Relaxed structures: Li2TaNbO6

Hydrostatic pressure was applied to Li2TaNbO6. The atoms and the lattice relaxed at each pressure.

Li2TaNbO6 (P4/m), at 2 GPa, relaxed in PBEsol (VASP):
{"group": "P4/m", "cell": {"a": 5.338, "c": 3.903}, "sites": [["Li", "2f", 0, 0.5, 0.5], ["Nb", "1a", 0, 0, 0], ["O", "1b", 0, 0, 0.5], ["O", "1d", 0.5, 0.5, 0.5], ["O", "4j", 0.1739, 0.3255, 0], ["Ta", "1c", 0.5, 0.5, 0]]}

Li2TaNbO6 (P4/m), at 4 GPa, relaxed in PBEsol (VASP):
{"group": "P4/m", "cell": {"a": 5.313, "c": 3.893}, "sites": [["Li", "2f", 0, 0.5, 0.5], ["Nb", "1a", 0, 0, 0], ["O", "1b", 0, 0, 0.5], ["O", "1d", 0.5, 0.5, 0.5], ["O", "4j", 0.1719, 0.3274, 0], ["Ta", "1c", 0.5, 0.5, 0]]}

Li2TaNbO6 (P4/m), at 6 GPa, relaxed in PBEsol (VASP):
{"group": "P4/m", "cell": {"a": 5.29, "c": 3.883}, "sites": [["Li", "2f", 0, 0.5, 0.5], ["Nb", "1a", 0, 0, 0], ["O", "1b", 0, 0, 0.5], ["O", "1d", 0.5, 0.5, 0.5], ["O", "4j", 0.1702, 0.3291, 0], ["Ta", "1c", 0.5, 0.5, 0]]}

Li2TaNbO6 (P4/m), at 8 GPa, relaxed in PBEsol (VASP):
{"group": "P4/m", "cell": {"a": 5.269, "c": 3.873}, "sites": [["Li", "2f", 0, 0.5, 0.5], ["Nb", "1a", 0, 0, 0], ["O", "1b", 0, 0, 0.5], ["O", "1d", 0.5, 0.5, 0.5], ["O", "4j", 0.1686, 0.3306, 0], ["Ta", "1c", 0.5, 0.5, 0]]}
